Relaxed structures: Pd3S4

In Pd3S4, one S atom in 32 was replaced by Cl or Se. All runs used one cell of 56 atoms, in which the atoms and the lattice relaxed.

Pd3S4 (Fd-3m), relaxed in r2SCAN:
{"group": "Fd-3m", "origin": 2, "cell": {"a": 10.041}, "sites": [["Pd", "8b", 0.125, 0.125, 0.625], ["Pd", "16c", 0, 0, 0], ["S", "32e", 0.0101, 0.0101, 0.2399]]}

Pd3S4 (Fd-3m), relaxed in PBEsol:
{"group": "Fd-3m", "origin": 2, "cell": {"a": 9.946}, "sites": [["Pd", "8b", 0.125, 0.125, 0.625], ["Pd", "16c", 0, 0, 0], ["S", "32e", 0.0102, 0.0102, 0.2398]]}

Pd3S4 (Fd-3m), relaxed in HSE06:
{"group": "Fd-3m", "origin": 2, "cell": {"a": 9.985}, "sites": [["Pd", "8b", 0.125, 0.125, 0.625], ["Pd", "16c", 0, 0, 0], ["S", "32e", 0.0113, 0.0113, 0.2387]]}

Pd3S4 (Fd-3m), relaxed in HISS:
{"group": "Fd-3m", "origin": 2, "cell": {"a": 9.946}, "sites": [["Pd", "8b", 0.125, 0.125, 0.625], ["Pd", "16c", 0, 0, 0], ["S", "32e", 0.0116, 0.0116, 0.2384]]}

Cl substituting for S in Pd3S4 (Fd-3m), 1 in 32, relaxed in r2SCAN:
{"group": "R3m", "cell": {"a": 14.207, "c": 17.452}, "sites": [["Cl", "3a", 0, 0, 0.8746], ["Pd", "3a", 0, 0, 0.125], ["Pd", "3a", 0, 0, 0.5018], ["Pd", "3a", 0, 0, 0.7285], ["Pd", "9b", 0.0005, 0.5003, 0.1259], ["Pd", "9b", 0.0016, 0.5008, 0.7509], ["Pd", "9b", 0.083, 0.1661, 0.2929], ["Pd", "9b", 0.1674, 0.3348, 0.8316], ["Pd", "9b", 0.1696, 0.0848, 0.9606], ["Pd", "18c", 0.0826, 0.415, 0.2918], ["S", "3a", 0, 0, 0.3668], ["S", "9b", 0.0007, 0.5004, 0.3658], ["S", "9b", 0.0013, 0.5007, 0.8855], ["S", "9b", 0.0763, 0.1526, 0.0388], ["S", "9b", 0.0904, 0.1807, 0.5461], ["S", "9b", 0.153, 0.0765, 0.2132], ["S", "9b", 0.1832, 0.0916, 0.7036], ["S", "18c", 0.013, 0.2558, 0.3726], ["S", "18c", 0.0904, 0.4105, 0.5455]]}

Cl substituting for S in Pd3S4 (Fd-3m), 1 in 32, relaxed in PBEsol:
{"group": "R3m", "cell": {"a": 14.066, "c": 17.296}, "sites": [["Cl", "3a", 0, 0, 0.8743], ["Pd", "3a", 0, 0, 0.125], ["Pd", "3a", 0, 0, 0.5018], ["Pd", "3a", 0, 0, 0.7305], ["Pd", "9b", 0.0004, 0.5002, 0.1258], ["Pd", "9b", 0.0016, 0.5008, 0.751], ["Pd", "9b", 0.083, 0.1661, 0.2929], ["Pd", "9b", 0.1674, 0.3348, 0.8318], ["Pd", "9b", 0.169, 0.0845, 0.9604], ["Pd", "18c", 0.0823, 0.415, 0.2918], ["S", "3a", 0, 0, 0.3668], ["S", "9b", 0.0005, 0.5003, 0.3656], ["S", "9b", 0.0013, 0.5006, 0.8856], ["S", "9b", 0.0763, 0.1526, 0.0387], ["S", "9b", 0.0905, 0.1809, 0.5461], ["S", "9b", 0.1529, 0.0765, 0.213], ["S", "9b", 0.1833, 0.0917, 0.7035], ["S", "18c", 0.013, 0.2559, 0.3726], ["S", "18c", 0.0905, 0.4107, 0.5454]]}

Cl substituting for S in Pd3S4 (Fd-3m), 1 in 32, relaxed in HSE06:
{"group": "R3m", "cell": {"a": 14.136, "c": 17.357}, "sites": [["Cl", "3a", 0, 0, 0.8757], ["Pd", "3a", 0, 0, 0.1253], ["Pd", "3a", 0, 0, 0.5022], ["Pd", "3a", 0, 0, 0.727], ["Pd", "9b", 0.0006, 0.5003, 0.1259], ["Pd", "9b", 0.0017, 0.5009, 0.7511], ["Pd", "9b", 0.0831, 0.1662, 0.2932], ["Pd", "9b", 0.1678, 0.3357, 0.8305], ["Pd", "9b", 0.1695, 0.0847, 0.9599], ["Pd", "18c", 0.0826, 0.4151, 0.292], ["S", "3a", 0, 0, 0.3657], ["S", "9b", 0.0001, 0.5001, 0.3645], ["S", "9b", 0.0013, 0.5006, 0.887], ["S", "9b", 0.0755, 0.1509, 0.0387], ["S", "9b", 0.0911, 0.1821, 0.5466], ["S", "9b", 0.1515, 0.0757, 0.2139], ["S", "9b", 0.1845, 0.0922, 0.7032], ["S", "18c", 0.0145, 0.2566, 0.3724], ["S", "18c", 0.091, 0.4095, 0.5457]]}

Cl substituting for S in Pd3S4 (Fd-3m), 1 in 32, relaxed in HISS:
{"group": "R3m", "cell": {"a": 14.083, "c": 17.288}, "sites": [["Cl", "3a", 0, 0, 0.8759], ["Pd", "3a", 0, 0, 0.1252], ["Pd", "3a", 0, 0, 0.502], ["Pd", "3a", 0, 0, 0.7271], ["Pd", "9b", 0.0007, 0.5004, 0.126], ["Pd", "9b", 0.0016, 0.5008, 0.7512], ["Pd", "9b", 0.0831, 0.1662, 0.2932], ["Pd", "9b", 0.1679, 0.3357, 0.8302], ["Pd", "9b", 0.1697, 0.0849, 0.9596], ["Pd", "18c", 0.0829, 0.4153, 0.2921], ["S", "3a", 0, 0, 0.3654], ["S", "9b", 0.0004, 0.5002, 0.3644], ["S", "9b", 0.0011, 0.5006, 0.8874], ["S", "9b", 0.0752, 0.1503, 0.0384], ["S", "9b", 0.0912, 0.1825, 0.5467], ["S", "9b", 0.151, 0.0755, 0.2141], ["S", "9b", 0.1848, 0.0924, 0.7033], ["S", "18c", 0.0149, 0.2569, 0.3723], ["S", "18c", 0.0911, 0.409, 0.5458]]}

Se substituting for S in Pd3S4 (Fd-3m), 1 in 32, relaxed in r2SCAN:
{"group": "R3m", "cell": {"a": 14.235, "c": 17.387}, "sites": [["Pd", "3a", 0, 0, 0.1249], ["Pd", "3a", 0, 0, 0.5006], ["Pd", "3a", 0, 0, 0.7397], ["Pd", "9b", 0.0004, 0.5002, 0.5013], ["Pd", "9b", 0.0007, 0.5003, 0.1252], ["Pd", "9b", 0.0832, 0.1664, 0.2917], ["Pd", "9b", 0.1668, 0.3335, 0.0832], ["Pd", "9b", 0.1698, 0.0849, 0.9596], ["Pd", "18c", 0.0835, 0.4163, 0.2917], ["S", "3a", 0, 0, 0.3651], ["S", "9b", 0.0008, 0.5004, 0.8849], ["S", "9b", 0.0028, 0.5014, 0.3661], ["S", "9b", 0.0766, 0.1531, 0.0382], ["S", "9b", 0.09, 0.18, 0.5454], ["S", "9b", 0.1531, 0.0766, 0.2117], ["S", "9b", 0.1822, 0.0911, 0.7042], ["S", "18c", 0.0134, 0.2563, 0.3717], ["S", "18c", 0.0898, 0.4089, 0.5455], ["Se", "3a", 0, 0, 0.8815]]}

Se substituting for S in Pd3S4 (Fd-3m), 1 in 32, relaxed in PBEsol:
{"group": "R3m", "cell": {"a": 14.107, "c": 17.21}, "sites": [["Pd", "3a", 0, 0, 0.1249], ["Pd", "3a", 0, 0, 0.501], ["Pd", "3a", 0, 0, 0.7393], ["Pd", "9b", 0.0001, 0.5001, 0.7496], ["Pd", "9b", 0.0005, 0.5002, 0.5015], ["Pd", "9b", 0.0006, 0.5003, 0.1252], ["Pd", "9b", 0.0832, 0.1663, 0.2917], ["Pd", "9b", 0.1699, 0.085, 0.9598], ["Pd", "18c", 0.0834, 0.4161, 0.2917], ["S", "3a", 0, 0, 0.3652], ["S", "9b", 0.001, 0.5005, 0.8849], ["S", "9b", 0.0029, 0.5015, 0.3662], ["S", "9b", 0.0765, 0.153, 0.0381], ["S", "9b", 0.0901, 0.1802, 0.5455], ["S", "9b", 0.1531, 0.0765, 0.2117], ["S", "9b", 0.1823, 0.0912, 0.7041], ["S", "18c", 0.0134, 0.2563, 0.3717], ["S", "18c", 0.0898, 0.409, 0.5455], ["Se", "3a", 0, 0, 0.8814]]}

Se substituting for S in Pd3S4 (Fd-3m), 1 in 32, relaxed in HSE06:
{"group": "R3m", "cell": {"a": 14.155, "c": 17.3}, "sites": [["Pd", "3a", 0, 0, 0.1249], ["Pd", "3a", 0, 0, 0.5007], ["Pd", "3a", 0, 0, 0.7401], ["Pd", "9b", 0, 0.5, 0.7498], ["Pd", "9b", 0.0006, 0.5003, 0.1253], ["Pd", "9b", 0.0006, 0.5003, 0.5013], ["Pd", "9b", 0.0832, 0.1665, 0.2916], ["Pd", "9b", 0.1697, 0.0848, 0.9595], ["Pd", "18c", 0.0836, 0.4164, 0.2918], ["S", "3a", 0, 0, 0.3638], ["S", "9b", 0.0008, 0.5004, 0.8861], ["S", "9b", 0.003, 0.5015, 0.365], ["S", "9b", 0.0757, 0.1515, 0.0377], ["S", "9b", 0.0908, 0.1816, 0.5458], ["S", "9b", 0.1516, 0.0758, 0.212], ["S", "9b", 0.1835, 0.0918, 0.7039], ["S", "18c", 0.015, 0.2571, 0.3713], ["S", "18c", 0.0906, 0.4082, 0.5459], ["Se", "3a", 0, 0, 0.8826]]}

Se substituting for S in Pd3S4 (Fd-3m), 1 in 32, relaxed in HISS:
{"group": "R3m", "cell": {"a": 14.098, "c": 17.231}, "sites": [["Pd", "3a", 0, 0, 0.1248], ["Pd", "3a", 0, 0, 0.5007], ["Pd", "3a", 0, 0, 0.7403], ["Pd", "9b", 0.0005, 0.5003, 0.5014], ["Pd", "9b", 0.0006, 0.5003, 0.1252], ["Pd", "9b", 0.0832, 0.1664, 0.2916], ["Pd", "9b", 0.1667, 0.3334, 0.0832], ["Pd", "9b", 0.1696, 0.0848, 0.9594], ["Pd", "18c", 0.0836, 0.4164, 0.2918], ["S", "3a", 0, 0, 0.3635], ["S", "9b", 0.0007, 0.5004, 0.8864], ["S", "9b", 0.0031, 0.5015, 0.3647], ["S", "9b", 0.0755, 0.1511, 0.0376], ["S", "9b", 0.091, 0.1821, 0.5458], ["S", "9b", 0.1511, 0.0755, 0.2121], ["S", "9b", 0.1839, 0.0919, 0.7038], ["S", "18c", 0.0154, 0.2574, 0.3711], ["S", "18c", 0.0908, 0.408, 0.546], ["Se", "3a", 0, 0, 0.8828]]}
